Relaxed structures: MgWPd6

One point defect at a time was put into MgWPd6: Mg vacancy; Mg-on-W antisite; Pd-on-W antisite. The perfect cell has 32 atoms. Its lattice was held, and the atoms relaxed.

MgWPd6 (P4/mmm), relaxed in PBEsol:
{"group": "P4/mmm", "cell": {"a": 3.887, "c": 7.8}, "sites": [["Mg", "1a", 0, 0, 0], ["Pd", "1c", 0.5, 0.5, 0], ["Pd", "1d", 0.5, 0.5, 0.5], ["Pd", "4i", 0, 0.5, 0.2604], ["W", "1b", 0, 0, 0.5]]}

A neutral Mg vacancy in MgWPd6 (P4/mmm), 32-atom cell, relaxed in r2SCAN:
{"group": "I4/mmm", "cell": {"a": 7.814, "c": 15.713}, "sites": [["Mg", "2b", 0, 0, 0.5], ["Mg", "4c", 0, 0.5, 0], ["Pd", "8f", 0.25, 0.25, 0.25], ["Pd", "8h", 0.2483, 0.2483, 0], ["Pd", "16n", 0, 0.2489, 0.1297], ["Pd", "16n", 0, 0.2501, 0.3697], ["W", "4d", 0, 0.5, 0.25], ["W", "4e", 0, 0, 0.2483]]}

A neutral Mg vacancy in MgWPd6 (P4/mmm), 32-atom cell, relaxed in PBEsol:
{"group": "I4/mmm", "cell": {"a": 7.775, "c": 15.601}, "sites": [["Mg", "2b", 0, 0, 0.5], ["Mg", "4c", 0, 0.5, 0], ["Pd", "8f", 0.25, 0.25, 0.25], ["Pd", "8h", 0.2475, 0.2475, 0], ["Pd", "16n", 0, 0.2485, 0.1295], ["Pd", "16n", 0, 0.2502, 0.37], ["W", "4d", 0, 0.5, 0.25], ["W", "4e", 0, 0, 0.2485]]}

A neutral Mg-on-W antisite in MgWPd6 (P4/mmm), 32-atom cell, relaxed in r2SCAN:
{"group": "I4/mmm", "cell": {"a": 7.814, "c": 15.713}, "sites": [["Mg", "2a", 0, 0, 0], ["Mg", "4d", 0, 0.5, 0.25], ["Mg", "4e", 0, 0, 0.2477], ["Pd", "8f", 0.25, 0.25, 0.25], ["Pd", "8h", 0.2457, 0.2457, 0.5], ["Pd", "16n", 0, 0.2485, 0.3794], ["Pd", "16n", 0, 0.2557, 0.1212], ["W", "2b", 0, 0, 0.5], ["W", "4c", 0, 0.5, 0]]}

A neutral Mg-on-W antisite in MgWPd6 (P4/mmm), 32-atom cell, relaxed in PBEsol:
{"group": "I4/mmm", "cell": {"a": 7.775, "c": 15.601}, "sites": [["Mg", "2a", 0, 0, 0], ["Mg", "4d", 0, 0.5, 0.25], ["Mg", "4e", 0, 0, 0.2478], ["Pd", "8f", 0.25, 0.25, 0.25], ["Pd", "8h", 0.2459, 0.2459, 0.5], ["Pd", "16n", 0, 0.2487, 0.3793], ["Pd", "16n", 0, 0.2554, 0.1215], ["W", "2b", 0, 0, 0.5], ["W", "4c", 0, 0.5, 0]]}

A neutral Pd-on-W antisite in MgWPd6 (P4/mmm), 32-atom cell, relaxed in r2SCAN:
{"group": "I4/mmm", "cell": {"a": 7.814, "c": 15.713}, "sites": [["Mg", "4d", 0, 0.5, 0.25], ["Mg", "4e", 0, 0, 0.2476], ["Pd", "2a", 0, 0, 0], ["Pd", "8f", 0.25, 0.25, 0.25], ["Pd", "8h", 0.2448, 0.2448, 0.5], ["Pd", "16n", 0, 0.2487, 0.3792], ["Pd", "16n", 0, 0.2557, 0.1208], ["W", "2b", 0, 0, 0.5], ["W", "4c", 0, 0.5, 0]]}

A neutral Pd-on-W antisite in MgWPd6 (P4/mmm), 32-atom cell, relaxed in PBEsol:
{"group": "I4/mmm", "cell": {"a": 7.775, "c": 15.601}, "sites": [["Mg", "4d", 0, 0.5, 0.25], ["Mg", "4e", 0, 0, 0.2479], ["Pd", "2a", 0, 0, 0], ["Pd", "8f", 0.25, 0.25, 0.25], ["Pd", "8h", 0.2454, 0.2454, 0.5], ["Pd", "16n", 0, 0.249, 0.3791], ["Pd", "16n", 0, 0.2547, 0.1209], ["W", "2b", 0, 0, 0.5], ["W", "4c", 0, 0.5, 0]]}
